CdAl2Se2Te2 (C2)

The starting structure is that of CdIn2Te4 (I-4), with In replaced by Al and half of the Te replaced by Se in one ordered arrangement.

Method
Structure relaxed by PBEsol in the program VASP. Also run on that structure: the hybrid HSE06@PBE (GPAW) and LAK (VASP). Relaxed separately: the machine-learned potential SevenNet-0.

Computing times, on virtual CPUs of a shared server
Method | k-points | One run
PBEsol (VASP) | 5×5×6 | not given
LAK (VASP) | 5×5×6 | not given
HSE06@PBE (GPAW) | 3×3×3 | 81 s on 2 CPUs
SevenNet-0 | n/a | under 1 s on 1 CPU
One run is the wall time to compute the 7-atom cell from scratch, at fixed geometry with those k-points, plus any analysis of its bands, orbitals and charges, which differs between methods.

Spin-orbit coupling is left out of the properties listed below, though the crystal holds Te.

Structure
data_CdAl2Se2Te2
_symmetry_space_group_name_H-M 'C2'
_symmetry_Int_Tables_number 5
_cell_length_a 8.303
_cell_length_b 11.153
_cell_length_c 5.935
_cell_angle_alpha 90
_cell_angle_beta 133.32
_cell_angle_gamma 90
loop_
_atom_site_label
_atom_site_fract_x
_atom_site_fract_y
_atom_site_fract_z
Al1 0 0.4919 0
Al2 0 0.2595 0.5
Se1 0.2705 0.8615 0.0064
Cd1 0 0.9959 0
Te1 0.2848 0.1399 0.5279

Al has 2 Se at 2.42 and 2 Te at 2.62 to 2.63 Å; Cd has 2 Se at 2.68 and 2 Te at 2.80 Å.

Properties
Property | Method and value
Band gap (eV) | PBEsol gives 1.52, HSE06@PBE gives 2.33, LAK gives 2.35
Formation energy (eV/atom) | PBEsol gives −0.576, SevenNet-0 gives −0.672
Volume per atom (Å³) | PBEsol gives 28.56, SevenNet-0 gives 29.73
Bulk modulus (GPa) | PBEsol gives 34, SevenNet-0 gives 27
Harmonic-mean electron mass (m_e) | PBEsol gives 0.186
Harmonic-mean hole mass (m_e) | PBEsol gives 0.31, LAK gives 0.39
Shear modulus (GPa) | PBEsol gives 18, SevenNet-0 gives 13
Highest TO phonon at Γ (cm⁻¹) | PBEsol gives 354, SevenNet-0 gives 341

In PBEsol the gap is direct; the valence edge is mainly Te p and Se p.

Stability
At 0 K, PBEsol finds no imaginary vibration at the zone centre.